Relaxed structures: Ag2O

In Ag2O, every Ag atom was replaced by Li, Na, In or Hg. Each began in the structure of Ag2O, and the atoms and the lattice relaxed within its symmetry.

Ag2O (Pn-3m), relaxed in vdW-DF-C09 (SIESTA):
{"group": "Pn-3m", "origin": 2, "cell": {"a": 4.735}, "sites": [["Ag", "4c", 0, 0, 0.5], ["O", "2a", 0.25, 0.25, 0.25]]}

Li2O (Pn-3m), unstable to distortion according to a learned potential, relaxed in vdW-DF-C09 (SIESTA):
{"group": "Pn-3m", "origin": 2, "cell": {"a": 4.215}, "sites": [["Li", "4c", 0, 0, 0.5], ["O", "2a", 0.25, 0.25, 0.25]]}

Na2O (Pn-3m), unstable to distortion according to a learned potential, relaxed in vdW-DF-C09 (SIESTA):
{"group": "Pn-3m", "origin": 2, "cell": {"a": 5.019}, "sites": [["Na", "4c", 0, 0, 0.5], ["O", "2a", 0.25, 0.25, 0.25]]}

In2O (Pn-3m), unstable to distortion according to a learned potential, relaxed in vdW-DF-C09 (SIESTA):
{"group": "Pn-3m", "origin": 2, "cell": {"a": 5.109}, "sites": [["In", "4c", 0, 0, 0.5], ["O", "2a", 0.25, 0.25, 0.25]]}

Na2O (Pn-3m), held on the lattice of Ag2O, relaxed in vdW-DF-C09 (SIESTA):
{"group": "Pn-3m", "origin": 2, "cell": {"a": 4.736}, "sites": [["Na", "4c", 0, 0, 0.5], ["O", "2a", 0.25, 0.25, 0.25]]}
